Relaxed structures: ZrN

Biaxial strain was applied to ZrN in the (0001) plane. Positive strain is tensile. The atoms and the rest of the lattice relaxed, so that the only stress is the imposed one.

ZrN (P63/mmc), -3% biaxial strain in the (0001) plane, relaxed in PBEsol (VASP):
{"group": "P6_3/mmc", "cell": {"a": 3.07, "c": 5.533}, "sites": [["N", "2a", 0, 0, 0], ["Zr", "2c", "1/3", "2/3", 0.25]]}

ZrN (P63/mmc), -3% biaxial strain in the (0001) plane, relaxed in r2SCAN (VASP):
{"group": "P6_3/mmc", "cell": {"a": 3.091, "c": 5.573}, "sites": [["N", "2a", 0, 0, 0], ["Zr", "2c", "1/3", "2/3", 0.25]]}

ZrN (P63/mmc), -3% biaxial strain in the (0001) plane, relaxed in LDA (CP2K):
{"group": "P6_3/mmc", "cell": {"a": 3.046, "c": 5.502}, "sites": [["N", "2a", 0, 0, 0], ["Zr", "2c", "1/3", "2/3", 0.25]]}

ZrN (P63/mmc), -1.5% biaxial strain in the (0001) plane, relaxed in PBEsol (VASP):
{"group": "P6_3/mmc", "cell": {"a": 3.118, "c": 5.484}, "sites": [["N", "2a", 0, 0, 0], ["Zr", "2c", "1/3", "2/3", 0.25]]}

ZrN (P63/mmc), -1.5% biaxial strain in the (0001) plane, relaxed in r2SCAN (VASP):
{"group": "P6_3/mmc", "cell": {"a": 3.139, "c": 5.527}, "sites": [["N", "2a", 0, 0, 0], ["Zr", "2c", "1/3", "2/3", 0.25]]}

ZrN (P63/mmc), -1.5% biaxial strain in the (0001) plane, relaxed in LDA (CP2K):
{"group": "P6_3/mmc", "cell": {"a": 3.093, "c": 5.452}, "sites": [["N", "2a", 0, 0, 0], ["Zr", "2c", "1/3", "2/3", 0.25]]}

ZrN (P63/mmc), +1.5% biaxial strain in the (0001) plane, relaxed in PBEsol (VASP):
{"group": "P6_3/mmc", "cell": {"a": 3.213, "c": 5.406}, "sites": [["N", "2a", 0, 0, 0], ["Zr", "2c", "1/3", "2/3", 0.25]]}

ZrN (P63/mmc), +1.5% biaxial strain in the (0001) plane, relaxed in r2SCAN (VASP):
{"group": "P6_3/mmc", "cell": {"a": 3.235, "c": 5.456}, "sites": [["N", "2a", 0, 0, 0], ["Zr", "2c", "1/3", "2/3", 0.25]]}

ZrN (P63/mmc), +1.5% biaxial strain in the (0001) plane, relaxed in LDA (CP2K):
{"group": "P6_3/mmc", "cell": {"a": 3.188, "c": 5.371}, "sites": [["N", "2a", 0, 0, 0], ["Zr", "2c", "1/3", "2/3", 0.25]]}

ZrN (P63/mmc), +3% biaxial strain in the (0001) plane, relaxed in PBEsol (VASP):
{"group": "P6_3/mmc", "cell": {"a": 3.26, "c": 5.375}, "sites": [["N", "2a", 0, 0, 0], ["Zr", "2c", "1/3", "2/3", 0.25]]}

ZrN (P63/mmc), +3% biaxial strain in the (0001) plane, relaxed in r2SCAN (VASP):
{"group": "P6_3/mmc", "cell": {"a": 3.282, "c": 5.428}, "sites": [["N", "2a", 0, 0, 0], ["Zr", "2c", "1/3", "2/3", 0.25]]}

ZrN (P63/mmc), +3% biaxial strain in the (0001) plane, relaxed in LDA (CP2K):
{"group": "P6_3/mmc", "cell": {"a": 3.235, "c": 5.338}, "sites": [["N", "2a", 0, 0, 0], ["Zr", "2c", "1/3", "2/3", 0.25]]}

ZrN (P63/mmc), +3% biaxial strain in the (0001) plane, other dimensions held, relaxed in PBEsol (VASP):
{"group": "P6_3/mmc", "cell": {"a": 3.26, "c": 5.441}, "sites": [["N", "2a", 0, 0, 0], ["Zr", "2c", "1/3", "2/3", 0.25]]}

ZrN (P63/mmc), +3% biaxial strain in the (0001) plane, other dimensions held, relaxed in r2SCAN (VASP):
{"group": "P6_3/mmc", "cell": {"a": 3.282, "c": 5.489}, "sites": [["N", "2a", 0, 0, 0], ["Zr", "2c", "1/3", "2/3", 0.25]]}

ZrN (P63/mmc), +3% biaxial strain in the (0001) plane, other dimensions held, relaxed in LDA (CP2K):
{"group": "P6_3/mmc", "cell": {"a": 3.235, "c": 5.407}, "sites": [["N", "2a", 0, 0, 0], ["Zr", "2c", "1/3", "2/3", 0.25]]}
